PbCoSO (Cmcm)

This crystal was built from BaCoSO (Cmcm) by replacing Ba by Pb.

The geometry is from PBE (VASP, 520 eV cutoff) under symmetry constraints. Single-point runs followed with RPBE (GPAW). Values from the machine-learned potential MACE-MPA-0 follow a separate relaxation.

Computing times, on virtual CPUs of a shared server
Method | k-points | One run
PBE (VASP) | 10×10×7 | not given
RPBE (GPAW) | 10×10×7 | 6.5 min on 8 CPUs
MACE-MPA-0 | n/a | 1.1 s on 1 CPU
One run is the wall time to compute the 8-atom cell from scratch, at fixed geometry with those k-points, plus any analysis of its bands, orbitals and charges, which differs between methods.

A machine-learned potential finds that this structure, once disturbed, distorts and gains at least 82 meV per atom. The density of states is a broadened average over interpolated bands, and can be 20% or more from the value at the Fermi level itself. The formation energy's elemental references include the S8 molecule. The spins were started parallel, and another order may lie lower.

data_PbCoSO
_symmetry_space_group_name_H-M 'Cmcm'
_symmetry_Int_Tables_number 63
_cell_length_a 3.886
_cell_length_b 12.26
_cell_length_c 6.009
_cell_angle_alpha 90
_cell_angle_beta 90
_cell_angle_gamma 90
loop_
_atom_site_label
_atom_site_fract_x
_atom_site_fract_y
_atom_site_fract_z
O1 0 0 0
S1 0 0.6937 0.25
Co1 0 0.0921 0.25
Pb1 0 0.3759 0.25

At 0 K, MACE-MPA-0 finds it unstable, with imaginary vibration at the zone centre (down to 170i cm⁻¹).

Formation energy (eV/atom): PBE gives −0.524
Spin moment per atom (μB): PBE gives 0.75, RPBE gives 0.75
Volume per atom (Å³): PBE gives 17.89, MACE-MPA-0 gives 18.04
Density of states at E_F (states/eV per atom): PBE gives 0.49, RPBE gives 0.41

It has no band gap in PBE, and the states at the Fermi level are mainly Co d. Local-orbital PBE in the program CP2K has no result, as it didn't converge within the allowed steps.